Relaxed structures: NbCo2Cu

One point defect at a time was put into NbCo2Cu: Co vacancy; Co-on-Nb antisite. The perfect cell has 32 atoms. Its lattice was held, and the atoms relaxed.

NbCo2Cu (Fm-3m), relaxed in PBEsol:
{"group": "Fm-3m", "cell": {"a": 5.773}, "sites": [["Co", "8c", 0.25, 0.25, 0.25], ["Cu", "4b", 0, 0, 0.5], ["Nb", "4a", 0, 0, 0]]}

NbCo2Cu (Fm-3m), relaxed in r2SCAN+rVV10:
{"group": "Fm-3m", "cell": {"a": 5.78}, "sites": [["Co", "8c", 0.25, 0.25, 0.25], ["Cu", "4b", 0, 0, 0.5], ["Nb", "4a", 0, 0, 0]]}

A neutral Co vacancy in NbCo2Cu (Fm-3m), 32-atom cell, relaxed in r2SCAN:
{"group": "F-43m", "cell": {"a": 11.595}, "sites": [["Co", "4b", 0, 0, 0.5], ["Co", "4c", 0.25, 0.25, 0.25], ["Co", "4d", 0.25, 0.25, 0.75], ["Co", "24f", 0, 0, 0.2527], ["Co", "24g", 0.0007, 0.25, 0.25], ["Cu", "16e", 0.1233, 0.1233, 0.8767], ["Cu", "16e", 0.1259, 0.1259, 0.3741], ["Nb", "16e", 0.1196, 0.1196, 0.1196], ["Nb", "16e", 0.1248, 0.1248, 0.6248]]}

A neutral Co vacancy in NbCo2Cu (Fm-3m), 32-atom cell, relaxed in PBEsol:
{"group": "F-43m", "cell": {"a": 11.547}, "sites": [["Co", "4b", 0, 0, 0.5], ["Co", "4c", 0.25, 0.25, 0.25], ["Co", "4d", 0.25, 0.25, 0.75], ["Co", "24f", 0, 0, 0.2528], ["Co", "24g", 0.0007, 0.25, 0.25], ["Cu", "16e", 0.123, 0.123, 0.877], ["Cu", "16e", 0.1258, 0.3742, 0.1258], ["Nb", "16e", 0.1196, 0.1196, 0.1196], ["Nb", "16e", 0.125, 0.125, 0.625]]}

A neutral Co vacancy in NbCo2Cu (Fm-3m), 32-atom cell, relaxed in r2SCAN+rVV10:
{"group": "F-43m", "cell": {"a": 11.56}, "sites": [["Co", "4b", 0, 0, 0.5], ["Co", "4c", 0.25, 0.25, 0.25], ["Co", "4d", 0.25, 0.25, 0.75], ["Co", "24f", 0, 0, 0.2528], ["Co", "24g", 0.0007, 0.25, 0.25], ["Cu", "16e", 0.1233, 0.1233, 0.8767], ["Cu", "16e", 0.1259, 0.1259, 0.3741], ["Nb", "16e", 0.1194, 0.1194, 0.1194], ["Nb", "16e", 0.1249, 0.1249, 0.6249]]}

A neutral Co-on-Nb antisite in NbCo2Cu (Fm-3m), 32-atom cell, spin-polarized, relaxed in r2SCAN (doubtful):
{"group": "Fm-3m", "cell": {"a": 11.595}, "sites": [["Co", "4a", 0, 0, 0], ["Co", "32f", 0.1197, 0.1197, 0.1197], ["Co", "32f", 0.1248, 0.1248, 0.3752], ["Cu", "8c", 0.25, 0.25, 0.25], ["Cu", "24e", 0, 0, 0.2516], ["Nb", "4b", 0, 0, 0.5], ["Nb", "24d", 0, 0.25, 0.25]]}

A neutral Co-on-Nb antisite in NbCo2Cu (Fm-3m), 32-atom cell, spin-polarized, relaxed in PBEsol:
{"group": "Fm-3m", "cell": {"a": 11.547}, "sites": [["Co", "4a", 0, 0, 0], ["Co", "32f", 0.1211, 0.1211, 0.1211], ["Co", "32f", 0.125, 0.125, 0.375], ["Cu", "8c", 0.25, 0.25, 0.25], ["Cu", "24e", 0, 0, 0.2506], ["Nb", "4b", 0, 0, 0.5], ["Nb", "24d", 0, 0.25, 0.25]]}

A neutral Co-on-Nb antisite in NbCo2Cu (Fm-3m), 32-atom cell, spin-polarized, relaxed in r2SCAN+rVV10 (doubtful):
{"group": "Fm-3m", "cell": {"a": 11.56}, "sites": [["Co", "4a", 0, 0, 0], ["Co", "32f", 0.1197, 0.1197, 0.1197], ["Co", "32f", 0.1248, 0.1248, 0.3752], ["Cu", "8c", 0.25, 0.25, 0.25], ["Cu", "24e", 0, 0, 0.2516], ["Nb", "4b", 0, 0, 0.5], ["Nb", "24d", 0, 0.25, 0.25]]}
